Relaxed structures: CaZnO2

Films of CaZnO2 with (11-20) faces were cut to different thicknesses. Each has the bulk's composition, and bare surfaces. Indices refer to the conventional cell of the ordered crystal (R-3m). The in-plane lattice was held at the bulk's, and all atoms relaxed.

The (11-20) surface of CaZnO2 (R-3m), 4.8 Å film, relaxed in r2SCAN:
24
Lattice="10.4679 0.0096 0 -0.9965 5.4904 0 0 0 16.216" pbc="T T F"
Ca 6.308 2.023 6.417
Ca 3.163 3.477 6.417
O 5.234 0.005 6.486
O 2.063 0.959 6.533
O 7.408 4.541 6.533
Zn 9.218 0.828 6.714
O -0.498 2.745 6.7
Zn 0.253 4.672 6.714
O 0 0 8.108
Ca 3.692 0.637 8.108
O 7.65 1.615 8.108
Zn 0.927 1.936 8.108
O 4.736 2.75 8.108
Zn 8.545 3.564 8.108
O 1.821 3.885 8.108
Ca 5.779 4.863 8.108
Zn 9.218 0.828 9.502
O -0.498 2.745 9.515
Zn 0.253 4.672 9.502
O 5.234 0.005 9.73
O 2.063 0.959 9.683
O 7.408 4.541 9.683
Ca 6.308 2.023 9.799
Ca 3.163 3.477 9.799

The (11-20) surface of CaZnO2 (R-3m), 4.8 Å film, relaxed in PBEsol:
24
Lattice="10.3961 -0.0001 0 -0.9947 5.4805 0 0 0 16.216" pbc="T T F"
Ca 6.252 1.991 6.427
Ca 3.149 3.49 6.427
O 5.198 0 6.503
O 2.047 0.942 6.524
O 7.354 4.539 6.524
Zn 9.162 0.826 6.706
O -0.497 2.74 6.701
Zn 0.24 4.654 6.706
O 0 0 8.108
Ca 3.652 0.638 8.108
O 7.578 1.611 8.108
Zn 0.928 1.929 8.108
O 4.701 2.74 8.108
Zn 8.473 3.551 8.108
O 1.823 3.87 8.108
Ca 5.749 4.842 8.108
Zn 9.162 0.826 9.51
O -0.497 2.74 9.515
Zn 0.24 4.654 9.51
O 5.198 0 9.713
O 2.047 0.942 9.692
O 7.354 4.539 9.692
Ca 6.252 1.991 9.789
Ca 3.149 3.49 9.789

The (11-20) surface of CaZnO2 (R-3m), 6.4 Å film, relaxed in r2SCAN:
32
Lattice="10.4679 0.0096 0 -0.9965 5.4904 0 0 0 17.824" pbc="T T F"
Ca 6.316 2.076 6.344
Ca 3.155 3.424 6.344
O 5.234 0.005 6.455
O 2.084 1.118 6.601
O 7.387 4.382 6.601
O -0.498 2.745 6.65
Zn 9.153 0.714 6.934
Zn 0.318 4.786 6.934
O 4.736 2.75 7.848
Zn 0.873 2.052 7.895
Zn 8.599 3.448 7.895
Ca 3.735 0.651 8.017
O 7.656 1.536 7.991
O 1.816 3.964 7.991
Ca 5.736 4.849 8.017
O 0 0 8.269
O -0.498 2.745 9.555
O 2.314 1.219 9.833
Ca 6.234 2.104 9.807
Ca 3.237 3.396 9.807
O 7.157 4.281 9.833
Zn 9.097 0.703 9.929
Zn 0.374 4.797 9.929
O 5.234 0.005 9.976
Zn 0.816 2.041 10.89
Zn 8.655 3.459 10.89
O 0 0 11.174
O 7.885 1.637 11.223
O 1.586 3.863 11.223
O 4.736 2.75 11.369
Ca 3.653 0.678 11.48
Ca 5.818 4.822 11.48

The (11-20) surface of CaZnO2 (R-3m), 6.4 Å film, relaxed in PBEsol:
32
Lattice="10.3961 -0.0001 0 -0.9947 5.4805 0 0 0 17.824" pbc="T T F"
Ca 6.264 2.052 6.355
Ca 3.138 3.428 6.355
O 5.198 0 6.476
O 2.069 1.109 6.596
O -0.497 2.74 6.638
O 7.333 4.372 6.596
Zn 9.095 0.708 6.934
Zn 0.306 4.772 6.934
O 4.701 2.74 7.838
Zn 0.869 2.048 7.893
Zn 8.532 3.433 7.893
Ca 3.702 0.651 8.019
O 7.59 1.524 7.991
O 1.811 3.957 7.991
Ca 5.7 4.829 8.019
O 0 0 8.29
O -0.497 2.74 9.534
O 2.308 1.216 9.833
Ca 6.197 2.089 9.805
Ca 3.204 3.392 9.805
O 7.093 4.264 9.833
Zn 9.03 0.692 9.931
Zn 0.372 4.788 9.931
O 5.198 0 9.986
Zn 0.804 2.032 10.89
Zn 8.598 3.448 10.89
O 0 0 11.186
O 7.83 1.631 11.228
O 1.571 3.849 11.228
O 4.701 2.74 11.348
Ca 3.635 0.688 11.468
Ca 5.766 4.792 11.468

The (11-20) surface of CaZnO2 (R-3m), 8.0 Å film, relaxed in r2SCAN:
40
Lattice="10.4679 0.0096 0 -0.9965 5.4904 0 0 0 19.4319" pbc="T T F"
Ca 6.376 2.076 6.347
Ca 3.096 3.424 6.347
O 5.234 0.005 6.386
O 2 1.067 6.576
O 7.472 4.433 6.576
O -0.498 2.745 6.806
Zn 9.223 0.767 6.864
Zn 0.249 4.733 6.864
O 4.736 2.75 7.834
Ca 3.722 0.65 7.96
Ca 5.749 4.85 7.96
O 7.699 1.503 8.061
Zn 0.897 2.005 8.116
Zn 8.574 3.494 8.116
O 1.772 3.997 8.061
O 0 0 8.293
O 5.234 0.005 9.716
Zn 9.119 0.739 9.716
O 2.232 1.293 9.716
Ca 6.243 2.105 9.716
O -0.498 2.745 9.716
Ca 3.228 3.395 9.716
O 7.24 4.207 9.716
Zn 0.353 4.761 9.716
O 0 0 11.139
Zn 0.897 2.005 11.316
Zn 8.574 3.494 11.316
O 7.699 1.503 11.371
O 1.772 3.997 11.371
Ca 3.722 0.65 11.472
Ca 5.749 4.85 11.472
O 4.736 2.75 11.598
Zn 9.223 0.767 12.568
O -0.498 2.745 12.626
Zn 0.249 4.733 12.568
O 2 1.067 12.856
O 7.472 4.433 12.856
O 5.234 0.005 13.046
Ca 6.376 2.076 13.085
Ca 3.096 3.424 13.085

The (11-20) surface of CaZnO2 (R-3m), 8.0 Å film, relaxed in PBEsol:
40
Lattice="10.3961 -0.0001 0 -0.9947 5.4805 0 0 0 19.4319" pbc="T T F"
O 5.198 0 6.409
Ca 6.323 2.051 6.365
Ca 3.079 3.43 6.365
O 1.985 1.062 6.573
O 7.416 4.418 6.573
O -0.497 2.74 6.805
Zn 9.164 0.756 6.86
Zn 0.237 4.724 6.86
O 4.701 2.74 7.833
Ca 3.69 0.65 7.967
Ca 5.711 4.831 7.967
O 7.635 1.491 8.065
Zn 0.895 2 8.118
Zn 8.506 3.48 8.118
O 1.767 3.99 8.065
O 0 0 8.305
O 5.198 0 9.716
Zn 9.045 0.733 9.716
O 2.226 1.293 9.716
Ca 6.199 2.09 9.716
O -0.497 2.74 9.716
Ca 3.202 3.391 9.716
O 7.176 4.187 9.716
Zn 0.356 4.748 9.716
O 0 0 11.127
Zn 0.895 2 11.314
Zn 8.506 3.48 11.314
O 7.635 1.491 11.367
O 1.767 3.99 11.367
Ca 3.69 0.65 11.465
Ca 5.711 4.831 11.465
O 4.701 2.74 11.599
Zn 9.164 0.756 12.572
O -0.497 2.74 12.627
Zn 0.237 4.724 12.572
O 1.985 1.062 12.858
O 7.416 4.418 12.858
O 5.198 0 13.023
Ca 6.323 2.051 13.067
Ca 3.079 3.43 13.067
